Relaxed structures: AuCu7Sn8

In AuCu7Sn8, one Sn atom in 16 (site 3 of 3) was replaced by As, In or Bi. All runs used one cell of 32 atoms, in which the atoms and the lattice relaxed.

AuCu7Sn8 (P2/m), relaxed in r2SCAN:
{"group": "P2/m", "cell": {"a": 5.089, "b": 8.335, "c": 7.225, "beta": 90.08}, "sites": [["Au", "1b", 0, 0.5, 0], ["Cu", "1a", 0, 0, 0], ["Cu", "1d", 0.5, 0, 0], ["Cu", "1e", 0.5, 0.5, 0], ["Cu", "2k", 0, 0.2473, 0.5], ["Cu", "2l", 0.5, 0.2469, 0.5], ["Sn", "2m", 0.2459, 0, 0.669], ["Sn", "2n", 0.2553, 0.5, 0.6537], ["Sn", "4o", 0.2599, 0.2416, 0.1719]]}

AuCu7Sn8 (P2/m), relaxed in PBEsol:
{"group": "P2/m", "cell": {"a": 5.052, "b": 8.301, "c": 7.187, "beta": 90.07}, "sites": [["Au", "1b", 0, 0.5, 0], ["Cu", "1a", 0, 0, 0], ["Cu", "1d", 0.5, 0, 0], ["Cu", "1e", 0.5, 0.5, 0], ["Cu", "2k", 0, 0.2475, 0.5], ["Cu", "2l", 0.5, 0.2469, 0.5], ["Sn", "2m", 0.246, 0, 0.6684], ["Sn", "2n", 0.2551, 0.5, 0.6541], ["Sn", "4o", 0.2595, 0.2418, 0.1717]]}

AuCu7Sn8 (P2/m), relaxed in HSE06:
{"group": "P2/m", "cell": {"a": 5.119, "b": 8.379, "c": 7.251, "beta": 90.07}, "sites": [["Au", "1b", 0, 0.5, 0], ["Cu", "1a", 0, 0, 0], ["Cu", "1d", 0.5, 0, 0], ["Cu", "1e", 0.5, 0.5, 0], ["Cu", "2k", 0, 0.2467, 0.5], ["Cu", "2l", 0.5, 0.2479, 0.5], ["Sn", "2m", 0.2461, 0, 0.6687], ["Sn", "2n", 0.2524, 0.5, 0.6542], ["Sn", "4o", 0.2587, 0.2422, 0.1712]]}

As substituting for Sn (site 3 of 3) in AuCu7Sn8 (P2/m), 1 in 16, relaxed in r2SCAN:
32
Lattice="-5.0938 0 -7.208 5.0769 0 -7.1961 5.0853 -8.2972 0.006" pbc="T T T"
Cu 5.06 -8.281 -14.378
Sn 3.74 -6.257 -13.17
Sn 1.356 -4.149 -11.979
Sn 1.228 -0.015 -11.989
Cu 5.074 -6.251 -10.806
Cu 2.524 -6.244 -10.795
Cu 2.524 -2.053 -10.795
Cu -0.035 -2.164 -10.749
Sn 3.785 -4.149 -9.679
Sn -1.264 -0.016 -9.587
Sn 1.335 -6.302 -8.424
Sn 6.358 -6.324 -8.434
Sn 1.335 -1.995 -8.424
Au -0.006 -4.149 -7.266
Cu 7.62 -8.29 -7.171
Cu 2.544 -4.149 -7.184
Au 5.091 -4.149 -7.192
Cu -2.55 -0.007 -7.182
Cu -0.017 -0.016 -7.182
Sn -1.337 -2.04 -5.974
Sn 3.764 -6.296 -5.942
Sn 3.764 -2.001 -5.942
Sn 6.322 -8.282 -4.781
Sn 1.271 -4.149 -4.731
Cu 2.561 -6.169 -3.559
Cu 2.561 -2.128 -3.559
Cu -0.003 -2.046 -3.61
Cu 5.059 -6.134 -3.541
As 3.75 -4.149 -2.524
Sn 3.829 -8.282 -2.379
Sn 1.281 -1.973 -1.238
Cu 2.57 -4.149 -0.204

As substituting for Sn (site 3 of 3) in AuCu7Sn8 (P2/m), 1 in 16, relaxed in PBEsol:
32
Lattice="-5.0563 0 -7.1702 5.0414 0 -7.1597 5.0488 -8.2614 0.0053" pbc="T T T"
Cu 5.027 -8.248 -14.305
Sn 3.72 -6.228 -13.106
Sn 1.335 -4.131 -11.908
Sn 1.223 -0.012 -11.923
Cu 2.509 -6.219 -10.742
Cu 5.038 -6.22 -10.75
Cu -0.032 -2.151 -10.694
Cu 2.509 -2.042 -10.742
Sn 3.757 -4.131 -9.627
Sn -1.253 -0.018 -9.542
Sn 1.323 -6.276 -8.382
Sn 6.317 -6.29 -8.39
Sn 1.323 -1.985 -8.382
Au -0.01 -4.131 -7.246
Au 5.051 -4.131 -7.153
Cu 7.567 -8.254 -7.135
Cu 2.523 -4.131 -7.149
Cu -2.53 -0.007 -7.145
Cu -0.014 -0.013 -7.145
Sn 3.739 -6.267 -5.909
Sn -1.322 -2.033 -5.946
Sn 3.739 -1.994 -5.909
Sn 6.279 -8.25 -4.752
Sn 1.259 -4.131 -4.718
Cu -0.003 -2.042 -3.59
Cu 2.541 -6.138 -3.539
Cu 5.024 -6.111 -3.524
Cu 2.541 -2.123 -3.539
As 3.736 -4.131 -2.507
Sn 3.804 -8.244 -2.372
Sn 1.276 -1.971 -1.23
Cu 2.545 -4.131 -0.191

As substituting for Sn (site 3 of 3) in AuCu7Sn8 (P2/m), 1 in 16, relaxed in HSE06:
32
Lattice="-5.1229 0 -7.2227 5.114 0 -7.2165 5.1185 -8.3441 0.0031" pbc="T T T"
Cu 5.098 -8.315 -14.413
Sn 3.782 -6.274 -13.206
Sn 1.376 -4.172 -12.019
Sn 1.24 -0.018 -12.006
Cu 2.549 -6.272 -10.821
Cu 5.114 -6.289 -10.836
Cu -0.03 -2.182 -10.772
Cu 2.549 -2.072 -10.821
Sn 3.832 -4.172 -9.696
Sn -1.267 -0.015 -9.618
Sn 6.379 -6.36 -8.45
Sn 1.355 -6.341 -8.436
Sn 1.355 -2.003 -8.436
Au -0.006 -4.172 -7.321
Cu 7.674 -8.322 -7.187
Cu 2.562 -4.172 -7.194
Au 5.125 -4.172 -7.2
Cu -2.563 -0.022 -7.193
Cu -0.016 -0.029 -7.196
Sn 3.796 -6.336 -5.968
Sn -1.332 -2.07 -5.99
Sn 3.796 -2.008 -5.968
Sn 6.363 -8.326 -4.784
Sn 1.248 -4.172 -4.763
Cu 2.58 -6.178 -3.561
Cu 2.58 -2.166 -3.561
Cu 0 -2.055 -3.619
Cu 5.093 -6.162 -3.549
As 3.817 -4.172 -2.529
Sn 3.856 -8.329 -2.396
Sn 1.265 -1.984 -1.233
Cu 2.581 -4.172 -0.235

In substituting for Sn (site 3 of 3) in AuCu7Sn8 (P2/m), 1 in 16, relaxed in r2SCAN:
32
Lattice="-5.0778 0 -7.2033 5.0892 0 -7.2113 5.0835 -8.3442 -0.004" pbc="T T T"
Cu 2.547 -4.172 -14.36
Sn 3.776 -6.34 -13.195
Sn 6.347 -8.341 -12.039
Sn 1.268 -4.172 -11.896
Cu 2.551 -6.287 -10.82
Cu 5.091 -6.283 -10.818
Cu 2.551 -2.057 -10.82
Cu 0.01 -2.046 -10.817
Sn 3.792 -4.172 -9.725
Sn -1.24 -0.003 -9.597
Sn 1.302 -6.319 -8.448
Sn 6.44 -6.317 -8.445
Sn 1.302 -2.025 -8.448
Cu 2.547 -8.325 -7.217
Cu 5.092 -8.325 -7.216
Au 0.003 -4.172 -7.184
Cu 2.544 -4.172 -7.215
Au 5.086 -4.172 -7.23
Cu 2.547 -0.02 -7.217
Cu 5.092 -0.019 -7.216
Sn 3.769 -6.317 -5.97
Sn -1.313 -2.004 -5.984
Sn 3.769 -2.027 -5.97
Sn 1.257 -0.003 -4.827
Sn 1.322 -4.172 -4.687
Cu 2.544 -6.298 -3.607
Cu 5.088 -6.298 -3.614
Cu 0.002 -2.061 -3.607
Cu 2.544 -2.046 -3.607
In 3.789 -4.172 -2.488
Sn 3.838 -8.341 -2.393
Sn 1.351 -2.028 -1.234

In substituting for Sn (site 3 of 3) in AuCu7Sn8 (P2/m), 1 in 16, relaxed in PBEsol:
32
Lattice="-5.0455 0 -7.1645 5.0531 0 -7.1698 5.0493 -8.3085 -0.0027" pbc="T T T"
Cu 2.528 -4.154 -14.285
Sn 3.749 -6.311 -13.118
Sn 6.3 -8.306 -11.965
Sn 1.259 -4.154 -11.833
Cu 2.53 -6.26 -10.757
Cu 5.055 -6.254 -10.756
Cu 0.006 -2.042 -10.755
Cu 2.53 -2.049 -10.757
Sn 3.764 -4.154 -9.666
Sn -1.234 -0.001 -9.548
Sn 1.292 -6.292 -8.398
Sn 6.39 -6.289 -8.397
Sn 1.292 -2.016 -8.398
Cu 2.528 -8.293 -7.176
Cu 5.056 -8.292 -7.175
Cu 2.526 -4.154 -7.174
Au 5.05 -4.154 -7.186
Cu 2.528 -0.016 -7.176
Cu 5.056 -0.017 -7.175
Au 0.001 -4.154 -7.145
Sn 3.743 -6.292 -5.94
Sn -1.304 -1.998 -5.948
Sn 3.743 -2.017 -5.94
Sn 1.247 -0.002 -4.795
Sn 1.312 -4.154 -4.665
Cu 2.527 -6.269 -3.588
Cu 5.051 -6.267 -3.591
Cu 0.002 -2.055 -3.586
Cu 2.527 -2.039 -3.588
In 3.761 -4.154 -2.47
Sn 3.811 -8.308 -2.383
Sn 1.337 -2.019 -1.227

In substituting for Sn (site 3 of 3) in AuCu7Sn8 (P2/m), 1 in 16, relaxed in HSE06:
32
Lattice="-5.1132 0 -7.2274 5.1272 0 -7.2373 5.1202 -8.3864 -0.0049" pbc="T T T"
Cu 2.568 -4.193 -14.405
Sn 3.81 -6.371 -13.251
Sn 6.396 -8.384 -12.083
Sn 1.265 -4.193 -11.944
Cu 2.572 -6.313 -10.859
Cu 5.128 -6.321 -10.857
Cu 0.014 -2.053 -10.854
Cu 2.572 -2.073 -10.859
Sn 3.832 -4.193 -9.76
Sn -1.248 -0.007 -9.631
Sn 1.304 -6.346 -8.472
Sn 6.486 -6.346 -8.469
Sn 1.304 -2.041 -8.472
Au 5.124 -4.193 -7.262
Cu 2.568 -8.36 -7.243
Cu 5.13 -8.363 -7.242
Au 0.007 -4.193 -7.198
Cu 2.565 -4.193 -7.244
Cu 2.568 -0.027 -7.243
Cu 5.13 -0.023 -7.242
Sn 3.804 -6.341 -5.993
Sn -1.317 -2.015 -6.013
Sn 3.804 -2.045 -5.993
Sn 1.269 -0.003 -4.846
Sn 1.322 -4.193 -4.701
Cu 2.561 -6.326 -3.622
Cu 5.127 -6.333 -3.627
Cu 0.001 -2.066 -3.62
Cu 2.561 -2.061 -3.622
In 3.824 -4.193 -2.487
Sn 3.865 -8.379 -2.403
Sn 1.359 -2.04 -1.231

Bi substituting for Sn (site 3 of 3) in AuCu7Sn8 (P2/m), 1 in 16, relaxed in r2SCAN:
32
Lattice="-5.1131 0 -7.278 5.0832 0 -7.257 5.0981 -8.3543 0.0105" pbc="T T T"
Cu 2.525 -4.177 -14.475
Sn 3.743 -6.348 -13.262
Sn 1.221 -0.005 -12.157
Sn 1.297 -4.177 -12.033
Cu 2.526 -6.293 -10.885
Cu 5.07 -6.296 -10.886
Cu 2.526 -2.062 -10.885
Cu -0.007 -2.025 -10.927
Sn 3.78 -4.177 -9.779
Sn 3.82 -8.35 -9.655
Sn 1.303 -6.336 -8.508
Sn 6.394 -6.35 -8.507
Sn 1.303 -2.018 -8.508
Cu 7.633 -8.353 -7.255
Cu 2.546 -4.177 -7.277
Au 5.091 -4.177 -7.273
Cu -2.564 -0.002 -7.276
Cu -0.021 -0.008 -7.276
Au 0.009 -4.177 -7.174
Sn 3.768 -6.334 -6.024
Sn -1.34 -2.006 -6.005
Sn 3.768 -2.02 -6.024
Sn 6.334 -8.349 -4.879
Sn 1.297 -4.177 -4.722
Cu 2.524 -6.348 -3.661
Cu 2.524 -2.006 -3.661
Cu 5.106 -6.33 -3.649
Cu -0.013 -2.058 -3.629
Bi 3.791 -4.177 -2.492
Sn -1.263 -0.004 -2.398
Sn 1.311 -2.005 -1.25
Cu 5.092 -8.346 0.002

Bi substituting for Sn (site 3 of 3) in AuCu7Sn8 (P2/m), 1 in 16, relaxed in PBEsol:
32
Lattice="-5.075 0 -7.2406 5.0445 0 -7.2192 5.0598 -8.3146 0.0107" pbc="T T T"
Cu 2.504 -4.157 -14.398
Sn 3.716 -6.317 -13.195
Sn 1.212 -0.004 -12.09
Sn 1.278 -4.157 -11.969
Cu -0.009 -2.015 -10.87
Cu 2.507 -6.262 -10.829
Cu 5.032 -6.262 -10.83
Cu 2.507 -2.052 -10.829
Sn 3.749 -4.157 -9.724
Sn 3.792 -8.309 -9.61
Sn 1.287 -6.302 -8.464
Sn 6.349 -6.315 -8.461
Sn 1.287 -2.013 -8.464
Cu 2.515 -8.314 -7.229
Cu 2.525 -4.157 -7.239
Au 5.052 -4.157 -7.236
Cu -0.021 -0.007 -7.239
Cu 2.515 -0.001 -7.229
Au 0.006 -4.157 -7.139
Sn 3.741 -6.301 -5.993
Sn -1.329 -1.997 -5.975
Sn 3.741 -2.013 -5.993
Sn 6.287 -8.311 -4.849
Sn 1.292 -4.157 -4.703
Cu 2.506 -6.317 -3.64
Cu 5.066 -6.299 -3.63
Cu -0.012 -2.053 -3.611
Cu 2.506 -1.997 -3.64
Bi 3.765 -4.157 -2.474
Sn -1.253 -0.005 -2.391
Sn 1.304 -1.999 -1.242
Cu 5.054 -8.308 0.002

Bi substituting for Sn (site 3 of 3) in AuCu7Sn8 (P2/m), 1 in 16, relaxed in HSE06:
32
Lattice="-5.1431 0 -7.3044 5.1184 0 -7.2871 5.1307 -8.3887 0.0086" pbc="T T T"
Cu 2.547 -4.194 -14.543
Sn 3.779 -6.367 -13.316
Sn 1.23 -0.008 -12.204
Sn 1.299 -4.194 -12.085
Cu -0.006 -2.035 -10.966
Cu 2.547 -6.311 -10.925
Cu 5.108 -6.328 -10.931
Cu 2.547 -2.077 -10.925
Sn 3.827 -4.194 -9.812
Sn 3.848 -8.385 -9.695
Sn 1.305 -6.357 -8.537
Sn 6.432 -6.368 -8.54
Sn 1.305 -2.032 -8.537
Cu 7.683 -8.385 -7.285
Cu 2.565 -4.194 -7.304
Au 5.126 -4.194 -7.299
Cu -2.578 -0.003 -7.302
Cu -0.019 -0.01 -7.305
Au 0.012 -4.194 -7.21
Sn 3.804 -6.358 -6.054
Sn 3.804 -2.031 -6.054
Sn -1.339 -2.022 -6.029
Sn 6.373 -8.38 -4.899
Sn 1.294 -4.194 -4.745
Cu 2.543 -6.367 -3.678
Cu 5.137 -6.354 -3.662
Cu 2.543 -2.022 -3.678
Cu -0.011 -2.061 -3.644
Bi 3.826 -4.194 -2.5
Sn -1.27 -0.004 -2.408
Sn 1.314 -2.02 -1.253
Cu 5.124 -8.378 -0.001
